Relaxed structures: SrCaCu2P2

Films of SrCaCu2P2 with (11-20) faces were cut to different thicknesses. Each has the bulk's composition, and bare surfaces. The in-plane lattice was held at the bulk's, and all atoms relaxed.

SrCaCu2P2 (P-3m1), relaxed in PBEsol:
{"group": "P-3m1", "cell": {"a": 4.021, "c": 8.106}, "sites": [["Ca", "1b", 0, 0, 0.5], ["Cu", "2d", "1/3", "2/3", 0.2642], ["P", "2d", "1/3", "2/3", 0.7383], ["Sr", "1a", 0, 0, 0]]}

SrCaCu2P2 (P-3m1), relaxed in r2SCAN+rVV10:
{"group": "P-3m1", "cell": {"a": 4.047, "c": 8.139}, "sites": [["Ca", "1b", 0, 0, 0.5], ["Cu", "2d", "1/3", "2/3", 0.2644], ["P", "2d", "1/3", "2/3", 0.7383], ["Sr", "1a", 0, 0, 0]]}

The (11-20) surface of SrCaCu2P2 (P-3m1), 4.0 Å film, relaxed in r2SCAN:
12
Lattice="8.1929 0 0 0 7.0288 0 0 0 15.0105" pbc="T T F"
Sr 0 3.514 6.403
P 2.121 1.305 6.577
Ca 4.096 3.514 6.637
P 6.071 5.724 6.577
Cu 6.127 0.887 6.677
Cu 2.066 6.141 6.677
Cu 2.066 2.627 8.333
Cu 6.127 4.402 8.333
Ca 4.096 0 8.373
P 6.071 2.21 8.434
P 2.121 4.819 8.434
Sr 0 0 8.608

The (11-20) surface of SrCaCu2P2 (P-3m1), 4.0 Å film, relaxed in PBEsol:
12
Lattice="8.1058 0 0 0 6.9644 0 0 0 15.0105" pbc="T T F"
Sr 0 3.482 6.435
P 2.102 1.282 6.573
Ca 4.053 3.482 6.628
P 6.004 5.682 6.573
Cu 6.044 0.903 6.668
Cu 2.062 6.061 6.668
Cu 2.062 2.579 8.343
Cu 6.044 4.385 8.343
Ca 4.053 0 8.383
P 6.004 2.2 8.438
P 2.102 4.764 8.438
Sr 0 0 8.575

The (11-20) surface of SrCaCu2P2 (P-3m1), 4.0 Å film, relaxed in r2SCAN+rVV10:
12
Lattice="8.1395 0 0 0 7.0088 0 0 0 15.0105" pbc="T T F"
Sr 0 3.504 6.401
P 2.109 1.292 6.571
Ca 4.07 3.504 6.626
P 6.031 5.717 6.571
Cu 6.082 0.898 6.678
Cu 2.057 6.11 6.678
Cu 2.057 2.606 8.333
Cu 6.082 4.403 8.333
Ca 4.07 0 8.384
P 6.031 2.213 8.44
P 2.109 4.796 8.44
Sr 0 0 8.61

The (11-20) surface of SrCaCu2P2 (P-3m1), 6.0 Å film, relaxed in r2SCAN:
18
Lattice="8.1929 0 0 0 7.0288 0 0 0 17.021" pbc="T T F"
P 2.169 1.351 6.425
Sr 0 3.514 6.375
P 6.024 5.678 6.425
Ca 4.096 3.514 6.586
Cu 6.029 0.85 6.795
Cu 2.164 6.179 6.795
Sr 0 0 8.511
Ca 4.096 0 8.511
Cu 2.104 2.305 8.511
P 6.107 2.403 8.511
P 2.086 4.625 8.511
Cu 6.089 4.723 8.511
Cu 6.029 0.85 10.227
Cu 2.164 6.179 10.227
Ca 4.096 3.514 10.435
P 2.169 1.351 10.596
Sr 0 3.514 10.646
P 6.024 5.678 10.596

The (11-20) surface of SrCaCu2P2 (P-3m1), 6.0 Å film, relaxed in PBEsol:
18
Lattice="8.1058 0 0 0 6.9644 0 0 0 17.021" pbc="T T F"
P 2.148 1.33 6.432
Sr 0 3.482 6.4
P 5.957 5.634 6.432
Ca 4.053 3.482 6.596
Cu 5.963 0.864 6.798
Cu 2.142 6.101 6.798
Sr 0 0 8.511
Ca 4.053 0 8.511
Cu 2.082 2.269 8.511
P 6.048 2.4 8.511
P 2.058 4.565 8.511
Cu 6.023 4.696 8.511
Cu 5.963 0.864 10.223
Cu 2.142 6.101 10.223
Ca 4.053 3.482 10.425
P 2.148 1.33 10.589
Sr 0 3.482 10.621
P 5.957 5.634 10.589

The (11-20) surface of SrCaCu2P2 (P-3m1), 6.0 Å film, relaxed in r2SCAN+rVV10:
18
Lattice="8.1395 0 0 0 7.0088 0 0 0 17.021" pbc="T T F"
P 2.156 1.337 6.427
Sr 0 3.504 6.373
P 5.983 5.671 6.427
Ca 4.07 3.504 6.583
Cu 5.988 0.862 6.793
Cu 2.151 6.147 6.793
Sr 0 0 8.511
Ca 4.07 0 8.511
Cu 2.09 2.292 8.511
P 6.069 2.406 8.511
P 2.071 4.603 8.511
Cu 6.049 4.717 8.511
Cu 5.988 0.862 10.228
Cu 2.151 6.147 10.228
Ca 4.07 3.504 10.439
P 2.156 1.337 10.594
Sr 0 3.504 10.648
P 5.983 5.671 10.594

The (11-20) surface of SrCaCu2P2 (P-3m1), 8.0 Å film, relaxed in r2SCAN:
24
Lattice="8.1929 0 0 0 7.0288 0 0 0 19.0315" pbc="T T F"
Sr 0 3.514 6.375
P 2.182 1.333 6.513
P 6.011 5.696 6.513
Ca 4.096 3.514 6.586
Cu 5.975 0.871 6.746
Cu 2.218 6.157 6.746
P 6.091 2.365 8.44
P 2.102 4.664 8.44
Sr 0 0 8.455
Ca 4.096 0 8.589
Cu 2.112 2.342 8.564
Cu 6.081 4.686 8.564
Ca 4.096 3.514 10.442
Cu 6.081 1.172 10.468
Cu 2.112 5.857 10.468
P 2.102 1.15 10.591
Sr 0 3.514 10.577
P 6.091 5.879 10.591
Cu 2.218 2.643 12.285
Cu 5.975 4.386 12.285
Ca 4.096 0 12.446
P 6.011 2.181 12.518
P 2.182 4.848 12.518
Sr 0 0 12.656

The (11-20) surface of SrCaCu2P2 (P-3m1), 8.0 Å film, relaxed in PBEsol:
24
Lattice="8.1058 0 0 0 6.9644 0 0 0 19.0315" pbc="T T F"
Sr 0 3.482 6.41
P 2.164 1.318 6.529
P 5.942 5.646 6.529
Ca 4.053 3.482 6.605
Cu 5.903 0.879 6.756
Cu 2.203 6.086 6.756
Sr 0 0 8.459
P 6.031 2.353 8.452
P 2.075 4.612 8.452
Ca 4.053 0 8.604
Cu 2.087 2.312 8.573
Cu 6.019 4.652 8.573
Ca 4.053 3.482 10.428
Cu 6.019 1.17 10.459
Cu 2.087 5.795 10.459
P 2.075 1.13 10.58
Sr 0 3.482 10.573
P 6.031 5.835 10.58
Cu 2.203 2.604 12.276
Cu 5.903 4.361 12.276
Ca 4.053 0 12.426
P 5.942 2.164 12.502
P 2.164 4.8 12.502
Sr 0 0 12.622

The (11-20) surface of SrCaCu2P2 (P-3m1), 8.0 Å film, relaxed in r2SCAN+rVV10:
24
Lattice="8.1395 0 0 0 7.0088 0 0 0 19.0315" pbc="T T F"
Sr 0 3.504 6.375
P 2.17 1.323 6.515
P 5.97 5.686 6.515
Ca 4.07 3.504 6.584
Cu 5.932 0.879 6.747
Cu 2.208 6.129 6.747
P 6.052 2.363 8.445
P 2.088 4.646 8.445
Sr 0 0 8.456
Ca 4.07 0 8.595
Cu 2.098 2.332 8.564
Cu 6.042 4.677 8.564
Ca 4.07 3.504 10.437
Cu 6.042 1.173 10.467
Cu 2.098 5.836 10.467
P 2.088 1.142 10.587
Sr 0 3.504 10.575
P 6.052 5.867 10.587
Cu 2.208 2.625 12.284
Cu 5.932 4.384 12.284
Ca 4.07 0 12.448
P 5.97 2.181 12.516
P 2.17 4.828 12.516
Sr 0 0 12.656
